Relaxed structures: CaPdO3

Hydrostatic pressure was applied to CaPdO3. The atoms and the lattice relaxed at each pressure.

CaPdO3 (P63/mmc), unstable to distortion according to a learned potential, relaxed in PBEsol (our DFT code):
{"group": "P6_3/mmc", "cell": {"a": 5.196, "c": 5.334}, "sites": [["Ca", "2c", "1/3", "2/3", 0.25], ["O", "6h", 0.1648, 0.3297, 0.75], ["Pd", "2a", 0, 0, 0]]}

CaPdO3 (P63/mmc), unstable to distortion according to a learned potential, relaxed in r2SCAN-L (VASP):
{"group": "P6_3/mmc", "cell": {"a": 5.241, "c": 5.344}, "sites": [["Ca", "2c", "1/3", "2/3", 0.25], ["O", "6h", 0.1659, 0.3318, 0.75], ["Pd", "2a", 0, 0, 0]]}

CaPdO3 (P63/mmc), at 4 GPa, relaxed in HSE06 (our DFT code):
{"group": "P6_3/mmc", "cell": {"a": 5.194, "c": 5.223}, "sites": [["Ca", "2c", "1/3", "2/3", 0.25], ["O", "6h", 0.1641, 0.3283, 0.75], ["Pd", "2a", 0, 0, 0]]}

CaPdO3 (P63/mmc), at 4 GPa, relaxed in PBEsol (our DFT code):
{"group": "P6_3/mmc", "cell": {"a": 5.128, "c": 5.283}, "sites": [["Ca", "2c", "1/3", "2/3", 0.25], ["O", "6h", 0.167, 0.3339, 0.75], ["Pd", "2a", 0, 0, 0]]}

CaPdO3 (P63/mmc), at 4 GPa, relaxed in r2SCAN (our DFT code):
{"group": "P6_3/mmc", "cell": {"a": 5.181, "c": 5.25}, "sites": [["Ca", "2c", "1/3", "2/3", 0.25], ["O", "6h", 0.1666, 0.3332, 0.75], ["Pd", "2a", 0, 0, 0]]}

CaPdO3 (P63/mmc), at 4 GPa, relaxed in r2SCAN-L (VASP):
{"group": "P6_3/mmc", "cell": {"a": 5.174, "c": 5.289}, "sites": [["Ca", "2c", "1/3", "2/3", 0.25], ["O", "6h", 0.168, 0.336, 0.75], ["Pd", "2a", 0, 0, 0]]}

CaPdO3 (P63/mmc), at 8 GPa, relaxed in HSE06 (our DFT code):
{"group": "P6_3/mmc", "cell": {"a": 5.134, "c": 5.181}, "sites": [["Ca", "2c", "1/3", "2/3", 0.25], ["O", "6h", 0.1659, 0.3318, 0.75], ["Pd", "2a", 0, 0, 0]]}

CaPdO3 (P63/mmc), at 8 GPa, relaxed in PBEsol (our DFT code):
{"group": "P6_3/mmc", "cell": {"a": 5.073, "c": 5.236}, "sites": [["Ca", "2c", "1/3", "2/3", 0.25], ["O", "6h", 0.1687, 0.3375, 0.75], ["Pd", "2a", 0, 0, 0]]}

CaPdO3 (P63/mmc), at 8 GPa, relaxed in r2SCAN (our DFT code):
{"group": "P6_3/mmc", "cell": {"a": 5.125, "c": 5.205}, "sites": [["Ca", "2c", "1/3", "2/3", 0.25], ["O", "6h", 0.1683, 0.3366, 0.75], ["Pd", "2a", 0, 0, 0]]}

CaPdO3 (P63/mmc), at 8 GPa, relaxed in r2SCAN-L (VASP):
{"group": "P6_3/mmc", "cell": {"a": 5.119, "c": 5.239}, "sites": [["Ca", "2c", "1/3", "2/3", 0.25], ["O", "6h", 0.1697, 0.3395, 0.75], ["Pd", "2a", 0, 0, 0]]}

CaPdO3 (P63/mmc), at 12 GPa, relaxed in HSE06 (our DFT code):
{"group": "P6_3/mmc", "cell": {"a": 5.083, "c": 5.143}, "sites": [["Ca", "2c", "1/3", "2/3", 0.25], ["O", "6h", 0.1674, 0.3348, 0.75], ["Pd", "2a", 0, 0, 0]]}

CaPdO3 (P63/mmc), at 12 GPa, relaxed in PBEsol (our DFT code):
{"group": "P6_3/mmc", "cell": {"a": 5.026, "c": 5.193}, "sites": [["Ca", "2c", "1/3", "2/3", 0.25], ["O", "6h", 0.1702, 0.3405, 0.75], ["Pd", "2a", 0, 0, 0]]}

CaPdO3 (P63/mmc), at 12 GPa, relaxed in r2SCAN (our DFT code):
{"group": "P6_3/mmc", "cell": {"a": 5.078, "c": 5.163}, "sites": [["Ca", "2c", "1/3", "2/3", 0.25], ["O", "6h", 0.1697, 0.3395, 0.75], ["Pd", "2a", 0, 0, 0]]}

CaPdO3 (P63/mmc), at 12 GPa, relaxed in r2SCAN-L (VASP):
{"group": "P6_3/mmc", "cell": {"a": 5.073, "c": 5.193}, "sites": [["Ca", "2c", "1/3", "2/3", 0.25], ["O", "6h", 0.1712, 0.3424, 0.75], ["Pd", "2a", 0, 0, 0]]}
